Relaxed structures: HgZnSeTe

In HgZnSeTe, every Zn atom was replaced by Mg or Cd. Each began in the structure of HgZnSeTe, and the atoms and the lattice relaxed within its symmetry.

HgMgSeTe (P4/mmm), unstable to distortion according to a learned potential, relaxed in PBEsol (VASP):
{"group": "P4/mmm", "cell": {"a": 4.064, "c": 5.921}, "sites": [["Hg", "1d", 0.5, 0.5, 0.5], ["Mg", "1a", 0, 0, 0], ["Se", "1c", 0.5, 0.5, 0], ["Te", "1b", 0, 0, 0.5]]}

HgCdSeTe (Amm2), held on the lattice of HgZnSeTe, relaxed in PBEsol (VASP):
{"group": "Amm2", "cell": {"a": 5.346, "b": 5.652, "c": 6.58}, "sites": [["Cd", "2a", 0, 0, 0.3672], ["Hg", "2b", 0.5, 0, 0.6577], ["Se", "2a", 0, 0, 0.7819], ["Te", "2b", 0.5, 0, 0.1933]]}
